Relaxed structures: Ca4Y3ScTe8

One point defect at a time was put into Ca4Y3ScTe8: Ca-on-Te antisite (next to 3 Ca, 1 Sc and 2 Y); Sc interstitial; Y interstitial. The perfect cell has 32 atoms. Its lattice was held, and the atoms relaxed.

A neutral Ca-on-Te antisite (next to 3 Ca, 1 Sc and 2 Y) in Ca4Y3ScTe8 (R-3m), 32-atom cell, relaxed in r2SCAN:
32
Lattice="4.3683 7.5661 0 8.7366 0 0 0 -5.0441 -14.556" pbc="T T T"
Ca 2.215 -1.279 -14.547
Ca 6.703 -1.273 -14.383
Ca 8.823 2.398 -14.383
Te 4.407 -2.544 -12.681
Te 6.541 1.267 -12.683
Te 8.819 -2.52 -12.598
Te 10.96 1.189 -12.598
Y 4.434 -0.042 -10.869
Sc 8.678 0.034 -10.945
Y 6.621 3.747 -10.869
Y 10.939 3.773 -10.888
Te 2.085 -1.204 -9.197
Te 6.626 -1.254 -9.121
Te 4.388 2.511 -9.086
Te 8.768 2.454 -9.121
Ca 4.186 -2.417 -7.32
Ca 6.575 1.248 -7.252
Ca 2.201 1.205 -7.208
Ca 4.425 5.057 -7.208
Te 10.73 3.893 -5.788
Te 8.728 0.005 -5.336
Te 4.447 0.12 -5.205
Te 6.488 3.655 -5.205
Sc 3.73 2.89 -3.899
Y 9.131 2.569 -3.601
Y 11.078 5.94 -3.601
Y 6.549 6.307 -3.6
Ca 6 1.58 -2.696
Te 2.469 1.23 -1.804
Te 4.537 4.813 -1.804
Te 8.758 5.032 -1.799
Ca 8.639 0.057 -0.162

A neutral Ca-on-Te antisite (next to 3 Ca, 1 Sc and 2 Y) in Ca4Y3ScTe8 (R-3m), 32-atom cell, relaxed in PBEsol:
32
Lattice="4.3005 7.4487 0 8.601 0 0 0 -4.9658 -14.3814" pbc="T T T"
Ca 2.168 -1.252 -14.377
Ca 6.588 -1.244 -14.199
Ca 8.672 2.365 -14.199
Te 4.324 -2.497 -12.537
Te 6.423 1.258 -12.537
Te 8.685 -2.476 -12.442
Te 10.788 1.165 -12.442
Sc 8.517 0.048 -10.82
Y 10.758 3.72 -10.764
Y 4.374 -0.042 -10.723
Y 6.524 3.681 -10.723
Te 2.029 -1.171 -9.111
Te 6.535 -1.247 -8.994
Te 8.648 2.413 -8.994
Te 4.305 2.48 -8.974
Ca 4.096 -2.365 -7.236
Ca 6.465 1.233 -7.179
Ca 2.183 1.161 -7.109
Ca 4.387 4.978 -7.109
Te 10.568 3.83 -5.738
Te 8.573 0.016 -5.272
Te 4.4 0.12 -5.13
Te 6.397 3.578 -5.13
Sc 3.708 2.825 -3.881
Y 8.987 2.537 -3.586
Y 10.897 5.846 -3.586
Y 6.443 6.212 -3.578
Ca 5.949 1.531 -2.618
Te 2.427 1.22 -1.792
Te 4.458 4.737 -1.792
Te 8.615 4.958 -1.783
Ca 8.534 0.039 -0.13

A neutral Sc interstitial in Ca4Y3ScTe8 (R-3m), 32-atom cell, relaxed in r2SCAN:
{"group": "C2/m", "cell": {"a": 15.132, "b": 8.737, "c": 15.405, "beta": 109.11}, "sites": [["Ca", "4i", 0.2276, 0, 0.2311], ["Ca", "4i", 0.244, 0.5, 0.2445], ["Ca", "8j", 0.0043, 0.254, 0.7515], ["Sc", "2b", 0, 0.5, 0], ["Sc", "4h", 0, 0.1568, 0.5], ["Te", "4i", 0.1076, 0, 0.3914], ["Te", "4i", 0.1253, 0.5, 0.376], ["Te", "4i", 0.126, 0.5, 0.8811], ["Te", "4i", 0.1261, 0, 0.8767], ["Te", "8j", 0.1163, 0.2602, 0.1166], ["Te", "8j", 0.1465, 0.273, 0.6425], ["Y", "2a", 0, 0, 0], ["Y", "2d", 0, 0.5, 0.5], ["Y", "4e", 0.25, 0.25, 0], ["Y", "4f", 0.25, 0.25, 0.5]]}

A neutral Sc interstitial in Ca4Y3ScTe8 (R-3m), 32-atom cell, relaxed in PBEsol:
{"group": "C2/m", "cell": {"a": 14.897, "b": 8.601, "c": 15.215, "beta": 109.05}, "sites": [["Ca", "4i", 0.2254, 0, 0.2307], ["Ca", "4i", 0.2464, 0.5, 0.2472], ["Ca", "8j", 0.0039, 0.2537, 0.7512], ["Sc", "2b", 0, 0.5, 0], ["Sc", "4h", 0, 0.1545, 0.5], ["Te", "4i", 0.1079, 0, 0.391], ["Te", "4i", 0.1254, 0.5, 0.376], ["Te", "4i", 0.1258, 0.5, 0.8804], ["Te", "4i", 0.126, 0, 0.8764], ["Te", "8j", 0.1164, 0.2623, 0.1166], ["Te", "8j", 0.146, 0.2767, 0.6422], ["Y", "2a", 0, 0, 0], ["Y", "2d", 0, 0.5, 0.5], ["Y", "4e", 0.25, 0.25, 0], ["Y", "4f", 0.25, 0.25, 0.5]]}

A neutral Y interstitial in Ca4Y3ScTe8 (R-3m), 32-atom cell, relaxed in r2SCAN:
33
Lattice="4.3683 7.5661 0 8.7366 0 0 0 -5.0441 -14.556" pbc="T T T"
Ca 6.619 -1.223 -14.532
Ca 2.198 -1.247 -14.424
Ca 8.755 2.528 -14.424
Ca 4.433 2.559 -14.332
Te 4.451 -2.474 -12.682
Te 8.758 -2.408 -12.601
Te 6.662 1.223 -12.601
Te 10.922 1.262 -12.624
Y 2.258 -3.74 -10.952
Y 4.395 0.038 -10.887
Sc 8.855 0.068 -10.881
Y 10.967 3.787 -10.887
Te 2.197 -1.247 -9.186
Te 6.692 -1.18 -9.219
Te 8.755 2.527 -9.186
Te 4.483 2.588 -9.156
Ca 10.997 1.305 -7.584
Ca 4.509 -2.441 -7.439
Ca 8.773 -2.459 -7.331
Ca 6.626 1.261 -7.331
Te 6.689 3.862 -5.744
Te 4.491 0.011 -5.415
Te 8.826 0.052 -5.42
Te 10.992 3.883 -5.415
Sc 2.334 1.347 -4.38
Y 6.677 -1.189 -3.601
Y 8.392 2.646 -3.563
Y 6.488 5.945 -3.563
Y 4.895 2.826 -3.548
Te 8.845 5.106 -1.781
Te 2.197 1.268 -1.695
Te 6.595 1.181 -1.631
Te 4.32 5.121 -1.631

A neutral Y interstitial in Ca4Y3ScTe8 (R-3m), 32-atom cell, relaxed in PBEsol:
33
Lattice="4.3005 7.4487 0 8.601 0 0 0 -4.9658 -14.3814" pbc="T T T"
Ca 6.519 -1.202 -14.365
Ca 2.199 -1.239 -14.238
Ca 8.627 2.524 -14.238
Ca 4.383 2.531 -14.141
Te 4.404 -2.423 -12.511
Te 10.754 1.243 -12.494
Te 8.619 -2.354 -12.448
Te 6.571 1.192 -12.448
Y 2.217 -3.686 -10.837
Y 4.31 0.059 -10.75
Y 10.807 3.704 -10.75
Sc 8.733 0.076 -10.75
Te 2.152 -1.241 -9.073
Te 6.586 -1.163 -9.137
Te 8.602 2.484 -9.073
Te 4.425 2.555 -9.03
Ca 10.819 1.281 -7.493
Ca 4.432 -2.407 -7.366
Ca 8.608 -2.416 -7.251
Ca 6.513 1.214 -7.251
Te 6.553 3.783 -5.689
Te 4.405 -0.009 -5.349
Te 8.654 0.03 -5.346
Te 10.796 3.819 -5.349
Sc 2.25 1.299 -4.355
Y 6.542 -1.189 -3.544
Y 8.286 2.697 -3.515
Y 4.764 2.75 -3.516
Y 6.478 5.827 -3.515
Te 2.18 1.258 -1.699
Te 8.74 5.046 -1.686
Te 6.519 1.175 -1.629
Te 4.278 5.058 -1.629
